Computed properties of Ag2BaSnS4 (C2/m)

This crystal was built from Ag2PbSnS4 (C2/m; itself made from AgBiSe2 by substitution) by replacing Pb by Ba.

Method
VASP relaxed the cell in r2SCAN, with PBE PAW potentials (S, Ag, Sn_d, Ba_sv_GW), a 520 eV cutoff, Gaussian smearing of 0.1 eV. That geometry also served for all-electron PBE (FLEUR). A copy was also relaxed with PBEsol (VASP) and the machine-learned potential PET-OMat-S.

Computing times, on virtual CPUs of a shared server
Method | k-points | One run
r2SCAN (VASP) | 11×11×6 | not given
r2SCAN (GPAW) | 11×11×6 | 13 min on 8 CPUs
PBEsol (VASP) | 11×11×6 | not given
SCAN (VASP) | 11×11×6 | not given
PET-OMat-S | n/a | under 1 s on 1 CPU
One run is the wall time to compute the 8-atom cell from scratch, at fixed geometry with those k-points, plus any analysis of its bands, orbitals and charges, which differs between methods.

A machine-learned potential finds that this structure, once disturbed, distorts and gains at least 72 meV per atom. The density of states is a broadened average over interpolated bands, and can be 20% or more from the value at the Fermi level itself. The orbitals' densities at the program's own Fermi level add up to more than the r2SCAN density of states. Two such values in three are over 10% too low, and some by half. The formation energy's elemental references include the S8 molecule.

Properties
Property | r2SCAN | PBEsol | PET-OMat-S | PBE
Formation energy (eV/atom) | −0.751 | −0.650 | −0.605 | n/a
Volume per atom (Å³) | 23.61 | 22.06 | 24.34 | n/a
Density of states at E_F (states/eV per atom) | 0.17 | 0.32 | n/a | 0.25

It has no band gap in r2SCAN, and the states at the Fermi level are mainly S p and Ag d.

Experiment
A sample of this composition has been made, with a cell that fits I222 (Chen et al., 2017).

Stability
At 0 K, PET-OMat-S finds it unstable against strain.

Structure
data_Ag2BaSnS4
_symmetry_space_group_name_H-M 'C2/m'
_symmetry_Int_Tables_number 12
_cell_length_a 12.417
_cell_length_b 3.974
_cell_length_c 7.74
_cell_angle_alpha 90
_cell_angle_beta 98.5
_cell_angle_gamma 90
loop_
_atom_site_label
_atom_site_fract_x
_atom_site_fract_y
_atom_site_fract_z
S1 0.3822 0 0.6141
S2 0.1286 0 0.794
Ag1 0.2564 0 0.2963
Sn1 0 0 0.5
Ba1 0 0.5 0